Relaxed structures: MgZn3S2Se2

In MgZn3S2Se2, one Zn atom in 18 (site 4 of 6) was replaced by Al, Ga or Ag. All runs used one cell of 48 atoms, in which the atoms and the lattice relaxed.

MgZn3S2Se2 (P3m1), relaxed in r2SCAN:
{"group": "P3m1", "cell": {"a": 3.952, "c": 25.92}, "sites": [["Mg", "1b", "1/3", "2/3", 0.3737], ["Mg", "1c", "2/3", "1/3", 0.6183], ["S", "1a", 0, 0, 0.4055], ["S", "1b", "1/3", "2/3", 0.0334], ["S", "1b", "1/3", "2/3", 0.279], ["S", "1c", "2/3", "1/3", 0.5236], ["Se", "1a", 0, 0, 0.9116], ["Se", "1b", "1/3", "2/3", 0.6572], ["Se", "1c", "2/3", "1/3", 0.1564], ["Se", "1c", "2/3", "1/3", 0.7844], ["Zn", "1a", 0, 0, 0.0063], ["Zn", "1a", 0, 0, 0.4956], ["Zn", "1b", "1/3", "2/3", 0.1233], ["Zn", "1b", "1/3", "2/3", 0.7515], ["Zn", "1c", "2/3", "1/3", 0.2511], ["Zn", "1c", "2/3", "1/3", 0.8788]]}

MgZn3S2Se2 (P3m1), relaxed in PBEsol:
{"group": "P3m1", "cell": {"a": 3.93, "c": 25.818}, "sites": [["Mg", "1b", "1/3", "2/3", 0.3819], ["Mg", "1c", "2/3", "1/3", 0.6268], ["S", "1a", 0, 0, 0.5944], ["S", "1b", "1/3", "2/3", 0.4769], ["S", "1c", "2/3", "1/3", 0.7218], ["S", "1c", "2/3", "1/3", 0.9667], ["Se", "1a", 0, 0, 0.088], ["Se", "1b", "1/3", "2/3", 0.215], ["Se", "1b", "1/3", "2/3", 0.8439], ["Se", "1c", "2/3", "1/3", 0.342], ["Zn", "1a", 0, 0, 0.5045], ["Zn", "1a", 0, 0, 0.9935], ["Zn", "1b", "1/3", "2/3", 0.1209], ["Zn", "1b", "1/3", "2/3", 0.7493], ["Zn", "1c", "2/3", "1/3", 0.2479], ["Zn", "1c", "2/3", "1/3", 0.8769]]}

Al substituting for Zn (site 4 of 6) in MgZn3S2Se2 (P3m1), 1 in 18, relaxed in r2SCAN:
{"group": "P31m", "cell": {"a": 6.888, "c": 25.83}, "sites": [["Al", "1a", 0, 0, 0.8766], ["Mg", "1a", 0, 0, 0.6245], ["Mg", "2b", "1/3", "2/3", 0.6257], ["Mg", "3c", 0, 0.6669, 0.3821], ["S", "1a", 0, 0, 0.7206], ["S", "1a", 0, 0, 0.9647], ["S", "2b", "1/3", "2/3", 0.7221], ["S", "2b", "1/3", "2/3", 0.9671], ["S", "3c", 0, 0.3341, 0.5951], ["S", "3c", 0, 0.6669, 0.477], ["Se", "1a", 0, 0, 0.3432], ["Se", "2b", "1/3", "2/3", 0.3434], ["Se", "3c", 0, 0.332, 0.0884], ["Se", "3c", 0, 0.6664, 0.2159], ["Se", "3c", 0, 0.6721, 0.8441], ["Zn", "1a", 0, 0, 0.2487], ["Zn", "2b", "1/3", "2/3", 0.249], ["Zn", "2b", "1/3", "2/3", 0.8778], ["Zn", "3c", 0, 0.3338, 0.5036], ["Zn", "3c", 0, 0.3385, 0.9941], ["Zn", "3c", 0, 0.6655, 0.1216], ["Zn", "3c", 0, 0.6686, 0.7457]]}

Al substituting for Zn (site 4 of 6) in MgZn3S2Se2 (P3m1), 1 in 18, relaxed in PBEsol:
{"group": "P31m", "cell": {"a": 6.852, "c": 25.72}, "sites": [["Al", "1a", 0, 0, 0.8768], ["Mg", "1a", 0, 0, 0.6248], ["Mg", "2b", "1/3", "2/3", 0.626], ["Mg", "3c", 0, 0.6669, 0.3823], ["S", "1a", 0, 0, 0.7213], ["S", "1a", 0, 0, 0.9653], ["S", "2b", "1/3", "2/3", 0.7227], ["S", "2b", "1/3", "2/3", 0.9674], ["S", "3c", 0, 0.3341, 0.5949], ["S", "3c", 0, 0.667, 0.4776], ["Se", "1a", 0, 0, 0.3424], ["Se", "2b", "1/3", "2/3", 0.3426], ["Se", "3c", 0, 0.332, 0.0882], ["Se", "3c", 0, 0.6664, 0.2154], ["Se", "3c", 0, 0.67, 0.8441], ["Zn", "1a", 0, 0, 0.2481], ["Zn", "2b", "1/3", "2/3", 0.2483], ["Zn", "2b", "1/3", "2/3", 0.8783], ["Zn", "3c", 0, 0.3338, 0.5036], ["Zn", "3c", 0, 0.3381, 0.9941], ["Zn", "3c", 0, 0.6655, 0.1212], ["Zn", "3c", 0, 0.6685, 0.7459]]}

Ga substituting for Zn (site 4 of 6) in MgZn3S2Se2 (P3m1), 1 in 18, relaxed in r2SCAN:
{"group": "P31m", "cell": {"a": 6.878, "c": 25.896}, "sites": [["Ga", "1a", 0, 0, 0.8743], ["Mg", "1a", 0, 0, 0.626], ["Mg", "2b", "1/3", "2/3", 0.6252], ["Mg", "3c", 0, 0.6666, 0.3819], ["S", "1a", 0, 0, 0.7215], ["S", "1a", 0, 0, 0.9667], ["S", "2b", "1/3", "2/3", 0.7204], ["S", "2b", "1/3", "2/3", 0.9674], ["S", "3c", 0, 0.3328, 0.5945], ["S", "3c", 0, 0.6665, 0.4766], ["Se", "1a", 0, 0, 0.3433], ["Se", "2b", "1/3", "2/3", 0.3433], ["Se", "3c", 0, 0.3329, 0.0889], ["Se", "3c", 0, 0.6568, 0.8429], ["Se", "3c", 0, 0.6666, 0.2161], ["Zn", "1a", 0, 0, 0.2489], ["Zn", "2b", "1/3", "2/3", 0.2489], ["Zn", "2b", "1/3", "2/3", 0.8781], ["Zn", "3c", 0, 0.333, 0.504], ["Zn", "3c", 0, 0.3352, 0.9945], ["Zn", "3c", 0, 0.6649, 0.7467], ["Zn", "3c", 0, 0.6664, 0.1218]]}

Ga substituting for Zn (site 4 of 6) in MgZn3S2Se2 (P3m1), 1 in 18, relaxed in PBEsol:
{"group": "P31m", "cell": {"a": 6.839, "c": 25.799}, "sites": [["Ga", "1a", 0, 0, 0.8744], ["Mg", "1a", 0, 0, 0.6265], ["Mg", "2b", "1/3", "2/3", 0.6256], ["Mg", "3c", 0, 0.6666, 0.3821], ["S", "1a", 0, 0, 0.7222], ["S", "1a", 0, 0, 0.967], ["S", "2b", "1/3", "2/3", 0.7211], ["S", "2b", "1/3", "2/3", 0.9676], ["S", "3c", 0, 0.3327, 0.5944], ["S", "3c", 0, 0.6665, 0.4771], ["Se", "1a", 0, 0, 0.3425], ["Se", "2b", "1/3", "2/3", 0.3424], ["Se", "3c", 0, 0.3329, 0.0887], ["Se", "3c", 0, 0.6561, 0.843], ["Se", "3c", 0, 0.6667, 0.2156], ["Zn", "1a", 0, 0, 0.2483], ["Zn", "2b", "1/3", "2/3", 0.2483], ["Zn", "2b", "1/3", "2/3", 0.8785], ["Zn", "3c", 0, 0.333, 0.504], ["Zn", "3c", 0, 0.3351, 0.9943], ["Zn", "3c", 0, 0.6649, 0.747], ["Zn", "3c", 0, 0.6664, 0.1215]]}

Ag substituting for Zn (site 4 of 6) in MgZn3S2Se2 (P3m1), 1 in 18, spin-polarized, relaxed in r2SCAN:
{"group": "P31m", "cell": {"a": 6.843, "c": 26.078}, "sites": [["Ag", "1a", 0, 0, 0.8779], ["Mg", "1a", 0, 0, 0.6264], ["Mg", "2b", "1/3", "2/3", 0.6244], ["Mg", "3c", 0, 0.6662, 0.3818], ["S", "1a", 0, 0, 0.7208], ["S", "1a", 0, 0, 0.9733], ["S", "2b", "1/3", "2/3", 0.7183], ["S", "2b", "1/3", "2/3", 0.9671], ["S", "3c", 0, 0.332, 0.5933], ["S", "3c", 0, 0.6662, 0.4758], ["Se", "1a", 0, 0, 0.3433], ["Se", "2b", "1/3", "2/3", 0.3429], ["Se", "3c", 0, 0.3357, 0.09], ["Se", "3c", 0, 0.6514, 0.841], ["Se", "3c", 0, 0.6672, 0.2165], ["Zn", "1a", 0, 0, 0.2497], ["Zn", "2b", "1/3", "2/3", 0.2492], ["Zn", "2b", "1/3", "2/3", 0.8777], ["Zn", "3c", 0, 0.3323, 0.9952], ["Zn", "3c", 0, 0.3326, 0.5038], ["Zn", "3c", 0, 0.6632, 0.747], ["Zn", "3c", 0, 0.6684, 0.1225]]}

Ag substituting for Zn (site 4 of 6) in MgZn3S2Se2 (P3m1), 1 in 18, spin-polarized, relaxed in PBEsol:
{"group": "P31m", "cell": {"a": 6.802, "c": 25.97}, "sites": [["Ag", "1a", 0, 0, 0.8785], ["Mg", "1a", 0, 0, 0.6272], ["Mg", "2b", "1/3", "2/3", 0.6252], ["Mg", "3c", 0, 0.6661, 0.3821], ["S", "1a", 0, 0, 0.7218], ["S", "1a", 0, 0, 0.9729], ["S", "2b", "1/3", "2/3", 0.7193], ["S", "2b", "1/3", "2/3", 0.967], ["S", "3c", 0, 0.3319, 0.5933], ["S", "3c", 0, 0.6662, 0.4764], ["Se", "1a", 0, 0, 0.3424], ["Se", "2b", "1/3", "2/3", 0.342], ["Se", "3c", 0, 0.3356, 0.0894], ["Se", "3c", 0, 0.6539, 0.8415], ["Se", "3c", 0, 0.6673, 0.2158], ["Zn", "1a", 0, 0, 0.2491], ["Zn", "2b", "1/3", "2/3", 0.2485], ["Zn", "2b", "1/3", "2/3", 0.8777], ["Zn", "3c", 0, 0.3326, 0.5041], ["Zn", "3c", 0, 0.3327, 0.9946], ["Zn", "3c", 0, 0.6634, 0.7477], ["Zn", "3c", 0, 0.6684, 0.1219]]}
